ZnGa2STe3 (P1)

ZnGa2STe3 was modelled from ZnGa2SSe3 (P1) by replacing Se by Te.

How was it computed?
Structure relaxed by r2SCAN in our DFT code. Also run on that structure: the hybrid HSE06 (our DFT code). Relaxed separately: PBEsol (our DFT code) and the machine-learned potential PET-OMat-S.

Computing times, on virtual CPUs of a shared AMD EPYC server
Method | k-points | One run
r2SCAN (our DFT code) | 5×5×5 | 2 min on 1 CPU
PBEsol (our DFT code) | 5×5×5 | 1.7 min on 1 CPU
mBJ (VASP) | 5×5×5 | not given
MS-B86bl (VASP) | 5×5×5 | not given
B3PW91 (VASP) | 3×3×3 | not given
HSE06 (our DFT code) | 3×3×3 | 64 s on 1 CPU
PET-OMat-S | n/a | under 1 s on 1 CPU
One run is the wall time to compute the 7-atom cell from scratch, at fixed geometry with those k-points, plus any analysis of its bands, orbitals and charges, which differs between methods.

Spin-orbit coupling is left out of the properties listed below, though the crystal holds Te. The formation energy's elemental references include the S8 molecule.

Where are the atoms?
The crystal is triclinic (P1). Its primitive cell in fractional coordinates:
a, b, c = 5.862, 5.888, 7.034 Å; α, β, γ = 114.64°, 112.79°, 91.56°
S 0.6384 0.626 0.7576
Zn 0.9889 0.9833 0.9929
Ga 0.5217 0.5181 0.9954
Ga 0.7487 0.2831 0.5194
Te 0.1331 0.1182 0.7304
Te 0.3754 0.8739 0.2708
Te 0.9068 0.4094 0.2682

Zn has 1 S at 2.37 and 3 Te at 2.65 to 2.67 Å; Ga has 1 S at 2.32 to 2.33 and 3 Te at 2.62 to 2.64 Å.

What is known of its stability?
At 0 K, r2SCAN finds no imaginary vibration at the zone centre.

What does the calculation predict?
Property | Method and value
Band gap (eV) | r2SCAN gives 1.46, HSE06 gives 1.90, PBEsol gives 1.01
Formation energy (eV/atom) | r2SCAN gives −0.552, PBEsol gives −0.416, PET-OMat-S gives −0.453
Volume per atom (Å³) | r2SCAN gives 28.32, PBEsol gives 27.35, PET-OMat-S gives 29.15
Mean static permittivity | r2SCAN gives 11.2
Bulk modulus (GPa) | PBEsol gives 37, PET-OMat-S gives 32
Harmonic-mean electron mass (m_e) | r2SCAN gives 0.219, PBEsol gives 0.190

In r2SCAN the gap is indirect; the valence edge is mainly Te p.